Crystal record: Ir2InSn (P4/mmm)

Ir2InSn was modelled from Rh2InSn (P4/mmm) by replacing Rh by Ir.

We optimised the atoms and lattice with plane-wave r2SCAN in our DFT code, keeping the symmetry. For comparison we relaxed it with the hybrid HSE06 (our DFT code).

Computing times, on virtual CPUs of a shared AMD EPYC server
Method | k-points | One run
r2SCAN (our DFT code) | 9×9×11 | 34 s on 1 CPU
LAK (VASP) | 9×9×11 | not given
HSE06 (our DFT code) | 7×7×9 | 24 s on 4 CPUs
One run is the wall time to compute the 4-atom cell from scratch, at fixed geometry with those k-points, plus any analysis of its bands, orbitals and charges, which differs between methods.

The plasma energy is the unscreened one, from the bands' slopes on the Fermi surface, which was sampled on a fine grid of its own, and not on the k-mesh. It is not the plasmon's energy, which is shifted by transitions between bands. Among metals that have been measured, Drude fits to optical data mostly come within 10% of such values for simple and noble metals. They are up to about 40% lower for transition metals and their compounds, and lower still for strongly correlated ones. The mean over directions is a root mean square, and can be far from the value in any one direction: here the values in the basal plane and along c differ by a factor of up to 1.5. Spin-orbit coupling can matter with Ir: in tests on metals with 5d elements, it lowered the plasma energy by 5% typically and 17% at most. The resistivity is only the part that phonons cause in a perfect, ordered crystal, by the Boltzmann equation with harmonic phonons and no thermal expansion. In tests, half of 74 compounds measured 1.1 to 2 times r2SCAN's value, or 1.2 to 2.1 times PBEsol's, in part from their defects. A quarter measured more, carbides often several times as much, and a few about a third less than was computed. Spin-orbit coupling is left out, and can matter with Ir: in tests with Ta, W, Re, Ir and Pt, leaving it out put the resistivity 4 to 36% low. The mean over directions is the inverse of the mean conductivity, and is near a polycrystal's value. HSE06 tends to make a metal's bands too wide and its moments too large, so a GGA is often nearer to measurement.

data_Ir2InSn
_symmetry_space_group_name_H-M 'P4/mmm'
_symmetry_Int_Tables_number 123
_cell_length_a 4.302
_cell_length_b 4.302
_cell_length_c 3.656
_cell_angle_alpha 90
_cell_angle_beta 90
_cell_angle_gamma 90
loop_
_atom_site_label
_atom_site_fract_x
_atom_site_fract_y
_atom_site_fract_z
Ir1 0 0.5 0.5
In1 0 0 0
Sn1 0.5 0.5 0

At 0 K, r2SCAN finds no imaginary vibration in a supercell of 144 atoms.

Property | r2SCAN | HSE06
Formation energy (eV/atom) | −0.060 | −0.170
Volume per atom (Å³) | 16.92 | 16.73
Resistivity from phonons at 300 K (mean over directions), in μΩ cm | 10.8 | n/a
Drude plasma energy (mean over directions), in eV | 6.50 | n/a

It has no band gap in r2SCAN. It has none in HSE06 either.